Relaxed structures: IrCo2Ga

In IrCo2Ga, one Co atom in 16 (next to 4 Co and 4 Ir) was replaced by Mn, Zn or Au. All runs used one cell of 32 atoms, in which the atoms and the lattice relaxed.

IrCo2Ga (F-43m), spin-polarized, relaxed in PBEsol:
{"group": "F-43m", "cell": {"a": 5.806}, "sites": [["Co", "4a", 0, 0, 0], ["Co", "4d", 0.25, 0.25, 0.75], ["Ga", "4c", 0.25, 0.25, 0.25], ["Ir", "4b", 0, 0, 0.5]]}

Mn substituting for Co (next to 4 Co and 4 Ir) in IrCo2Ga (F-43m), 1 in 16, spin-polarized, relaxed in PBEsol:
{"group": "F-43m", "cell": {"a": 11.625}, "sites": [["Co", "4c", 0.25, 0.25, 0.25], ["Co", "16e", 0.1239, 0.1239, 0.6239], ["Co", "16e", 0.1249, 0.1249, 0.1249], ["Co", "24f", 0, 0, 0.2504], ["Ga", "4a", 0, 0, 0], ["Ga", "4b", 0, 0, 0.5], ["Ga", "24g", 0.0004, 0.25, 0.75], ["Ir", "16e", 0.1243, 0.1243, 0.8757], ["Ir", "16e", 0.1253, 0.1253, 0.3747], ["Mn", "4d", 0.25, 0.25, 0.75]]}

Zn substituting for Co (next to 4 Co and 4 Ir) in IrCo2Ga (F-43m), 1 in 16, spin-polarized, relaxed in PBEsol:
{"group": "F-43m", "cell": {"a": 11.627}, "sites": [["Co", "4c", 0.25, 0.25, 0.25], ["Co", "16e", 0.1234, 0.1234, 0.6234], ["Co", "16e", 0.1253, 0.1253, 0.1253], ["Co", "24f", 0, 0, 0.2507], ["Ga", "4a", 0, 0, 0], ["Ga", "4b", 0, 0, 0.5], ["Ga", "24g", 0, 0.25, 0.75], ["Ir", "16e", 0.1235, 0.1235, 0.8765], ["Ir", "16e", 0.125, 0.125, 0.375], ["Zn", "4d", 0.25, 0.25, 0.75]]}

Au substituting for Co (next to 4 Co and 4 Ir) in IrCo2Ga (F-43m), 1 in 16, spin-polarized, relaxed in PBEsol:
{"group": "F-43m", "cell": {"a": 11.688}, "sites": [["Au", "4d", 0.25, 0.25, 0.75], ["Co", "4c", 0.25, 0.25, 0.25], ["Co", "16e", 0.1209, 0.1209, 0.6209], ["Co", "16e", 0.1252, 0.1252, 0.1252], ["Co", "24f", 0, 0, 0.2514], ["Ga", "4a", 0, 0, 0], ["Ga", "4b", 0, 0, 0.5], ["Ga", "24g", 0.0002, 0.25, 0.25], ["Ir", "16e", 0.1203, 0.1203, 0.8797], ["Ir", "16e", 0.1253, 0.1253, 0.3747]]}
